Orthorhombic Ba2Zr2SSe5 from first principles

The starting structure is that of BaZrSe3 (P6_3/mmc), with 1/6 of the Se replaced by S in one ordered arrangement.

How was it computed?
Structure relaxed by PBE in the program VASP. Relaxed separately: the machine-learned potential SevenNet-l3i5.

Computing times, on virtual CPUs of a shared server
Method | k-points | One run
PBE (VASP) | 5×5×5 | 4.6 min on 1 CPU
SevenNet-l3i5 | n/a | under 1 s on 1 CPU
One run is the wall time to compute the 10-atom cell from scratch, at fixed geometry with those k-points, plus any analysis of its bands, orbitals and charges, which differs between methods.

A machine-learned potential finds that this structure, once disturbed, distorts and gains at least 29 meV per atom. The formation energy's elemental references include the S8 molecule.

What does the calculation predict?
Method | Formation energy (eV/atom) | Volume per atom (Å³)
PBE | −1.636 | 28.68
SevenNet-l3i5 | −1.637 | 28.76

It has no band gap in PBE. mBJ in the program VASP has no result, as it failed a test of convergence.

What is known of its stability?
At 0 K, SevenNet-l3i5 finds it unstable, with imaginary vibration at the zone centre (down to 43i cm⁻¹).

Where are the atoms?
data_Ba2Zr2SSe5
_symmetry_space_group_name_H-M 'Amm2'
_symmetry_Int_Tables_number 38
_cell_length_a 6.407
_cell_length_b 7.216
_cell_length_c 12.407
_cell_angle_alpha 90
_cell_angle_beta 90
_cell_angle_gamma 90
loop_
_atom_site_label
_atom_site_fract_x
_atom_site_fract_y
_atom_site_fract_z
S1 0 0 0.8387
Se1 0.5 0.241 0.4105
Se2 0.5 0 0.1723
Se3 0 0.2601 0.0906
Zr1 0.2483 0 0.9968
Ba1 0 0 0.331
Ba2 0.5 0 0.6621